Computed properties of BaPdS2O6 (C2/c)

BaPdS2O6 was derived from BaPdSe2O6 (C2/c) by replacing Se by S.

The geometry is from r2SCAN (our DFT code, 500 eV cutoff) under symmetry constraints. Single-point runs followed with the hybrid HSE06 (VASP). Values from PBEsol (our DFT code) follow a separate relaxation.

Computing times, on virtual CPUs of a shared AMD EPYC server
Method | k-points | One run
r2SCAN (our DFT code) | 5×5×1 | 53 s on 1 CPU
PBEsol (our DFT code) | 5×5×1 | 38 s on 1 CPU
SCAN0 (VASP) | 3×3×1 | not given
HSE06 (VASP) | 3×3×1 | not given
One run is the wall time to compute the 20-atom cell from scratch, at fixed geometry with those k-points, plus any analysis of its bands, orbitals and charges, which differs between methods.

The formation energy's elemental references include the S8 molecule.

The crystal is monoclinic, C2/c (No. 15), with a = 8.130 Å, b = 5.061 Å, c = 15.866 Å, β = 91.9°. Its sites are O 8f (0.031, 0.240, 0.6007), 8f (0.022, 0.290, 0.4125), 8f (0.176, 0.459, 0.1905); S 8f (0.123, 0.490, 0.0980); Pd 4a (0, 0, 0); Ba 4e (0, 0.016, 1/4).

Band gap (eV): r2SCAN gives 1.48, HSE06 gives 3.02, PBEsol gives 1.28
Formation energy (eV/atom): r2SCAN gives −1.624, PBEsol gives −1.567
Volume per atom (Å³): r2SCAN gives 16.31, PBEsol gives 16.09
Mean static permittivity: r2SCAN gives 7.4, PBEsol gives 8.0
Bulk modulus (GPa): PBEsol gives 39
Harmonic-mean hole mass (m_e): r2SCAN gives 1.99, PBEsol gives 1.75

In r2SCAN the gap is indirect; the valence edge is mainly Pd d and O p; the conduction edge is mainly Pd d and O p. SCAN0 typically makes a semiconductor's gap 0.7 eV too wide. The hybrid SCAN0 in the program VASP disagrees on the band gap, giving 4.15 eV. The machine-learned potential MACE-MPA-0 disagrees on the volume per atom, giving 17.66 Å³.

At 0 K, r2SCAN finds no imaginary vibration at the zone centre.